Relaxed structures: LiI

One point defect at a time was put into strained LiI: Li vacancy; I vacancy; Li interstitial. The perfect cell has 36 atoms. Its lattice was held, and the atoms relaxed.

LiI (P63mc), under -1.2% of biaxial strain in the (0001) plane, relaxed in PBE (GPAW):
{"group": "P6_3mc", "cell": {"a": 4.511, "c": 7.502}, "sites": [["I", "2b", "1/3", "2/3", 0.1264], ["Li", "2b", "1/3", "2/3", 0.4986]]}

A neutral Li vacancy in LiI (P63mc), under -1.2% of biaxial strain in the (0001) plane, 36-atom cell, spin-polarized, relaxed in PBE (GPAW):
{"group": "R3m", "cell": {"a": 13.533, "c": 22.507}, "sites": [["I", "3a", 0, 0, 0.2353], ["I", "3a", 0, 0, 0.5682], ["I", "3a", 0, 0, 0.9021], ["I", "9b", 0.1107, 0.5553, 0.4026], ["I", "9b", 0.1109, 0.2218, 0.4015], ["I", "9b", 0.1109, 0.2218, 0.0688], ["I", "18c", 0.0003, 0.3334, 0.5693], ["Li", "3a", 0, 0, 0.1116], ["Li", "3a", 0, 0, 0.778], ["Li", "9b", 0.1089, 0.2178, 0.6109], ["Li", "9b", 0.1111, 0.5555, 0.9453], ["Li", "9b", 0.1111, 0.2222, 0.9448], ["Li", "18c", 0.0029, 0.3355, 0.1121]]}

A neutral I vacancy in LiI (P63mc), under -1.2% of biaxial strain in the (0001) plane, 36-atom cell, spin-polarized, relaxed in PBE (GPAW):
{"group": "R3m", "cell": {"a": 13.533, "c": 22.507}, "sites": [["I", "3a", 0, 0, 0.568], ["I", "3a", 0, 0, 0.9029], ["I", "9b", 0.1092, 0.2183, 0.0721], ["I", "9b", 0.1103, 0.2206, 0.3993], ["I", "9b", 0.111, 0.5555, 0.4019], ["I", "18c", 0.0038, 0.3369, 0.9027], ["Li", "3a", 0, 0, 0.1224], ["Li", "3a", 0, 0, 0.4439], ["Li", "3a", 0, 0, 0.7783], ["Li", "9b", 0.1023, 0.2047, 0.274], ["Li", "9b", 0.1105, 0.5553, 0.2776], ["Li", "9b", 0.1109, 0.2219, 0.9468], ["Li", "18c", 0.0004, 0.3343, 0.1113]]}

A neutral Li interstitial in LiI (P63mc), under -1.2% of biaxial strain in the (0001) plane, 36-atom cell, spin-polarized, relaxed in PBE (GPAW):
{"group": "R3m", "cell": {"a": 13.533, "c": 22.507}, "sites": [["I", "9b", 0.1083, 0.5542, 0.4529], ["I", "9b", 0.1097, 0.2195, 0.4547], ["I", "9b", 0.1098, 0.2195, 0.1333], ["I", "9b", 0.215, 0.4299, 0.965], ["I", "9b", 0.2168, 0.4337, 0.6132], ["I", "9b", 0.2219, 0.4438, 0.2904], ["Li", "3a", 0, 0, 0.0941], ["Li", "9b", 0.0909, 0.1818, 0.9997], ["Li", "9b", 0.1094, 0.2189, 0.3306], ["Li", "9b", 0.1109, 0.2219, 0.6629], ["Li", "9b", 0.2151, 0.1075, 0.5013], ["Li", "9b", 0.2159, 0.4317, 0.844], ["Li", "9b", 0.2219, 0.4438, 0.4915]]}
